NbW2Rh3Al6 (Cmmm)

This crystal was modelled from NbRhAl2 (P4/mmm) by replacing 66.7% of the Nb by W in an ordered pattern.

We optimised the atoms and lattice with plane-wave r2SCAN, keeping the symmetry. For comparison we relaxed it with the hybrid HSE06 and PBEsol.

Computing times, on virtual CPUs of a shared AMD EPYC server
Method | k-points | One run
r2SCAN | 8×8×5 | 90 s on 1 CPU
PBEsol | 8×8×5 | 53 s on 1 CPU
HSE06 | 8×8×5 | 68 s on 8 CPUs
One run is the wall time to compute the 12-atom cell from scratch, at fixed geometry with those k-points, plus any analysis of its bands, orbitals and charges, which differs between methods.

HSE06 tends to make a metal's bands too wide and its moments too large, so a GGA is often nearer to measurement. The density of states is a broadened average over interpolated bands, and can be 20% or more from the value at the Fermi level itself.

The crystal is orthorhombic (Cmmm). Its primitive cell in POSCAR format:
NbW2Rh3Al6
1.0
2.8792 2.8792 0
-2.8518 5.731 0
0 0 7.0354
Al W Nb Rh
6 2 1 3
Direct
0.501 0.998 0.2813
0.8333 0.3333 0.2782
0.1657 0.6687 0.2813
0.501 0.998 0.7187
0.8333 0.3333 0.7218
0.1657 0.6687 0.7187
0.0069 0.9862 0
0.6598 0.6805 0
0.3333 0.3333 0
0 0.0001 0.5
0.3333 0.3333 0.5
0.6667 0.6666 0.5

Formation energy (eV/atom): r2SCAN gives −0.584, HSE06 gives −0.663, PBEsol gives −0.527
Volume per atom (Å³): r2SCAN gives 14.49, HSE06 gives 14.39, PBEsol gives 14.37
Bulk modulus (GPa): r2SCAN gives 190, HSE06 gives 189, PBEsol gives 190
Density of states within 0.4 eV of E_F (states/eV per atom): r2SCAN gives 0.46, HSE06 gives 0.36, PBEsol gives 0.51
Shear modulus (GPa): r2SCAN gives 77, HSE06 gives 75, PBEsol gives 77
Debye temperature from elasticity (K): r2SCAN gives 403, HSE06 gives 397, PBEsol gives 401

It has no band gap in r2SCAN, and the states at the Fermi level are mainly W d and Rh d. It has none in HSE06 either.

At 0 K, PBEsol finds no imaginary vibration at the zone centre. Its r2SCAN energy of mixing from NbRhAl2 and WRhAl2 in the P4/mmm structure is −6 meV/atom.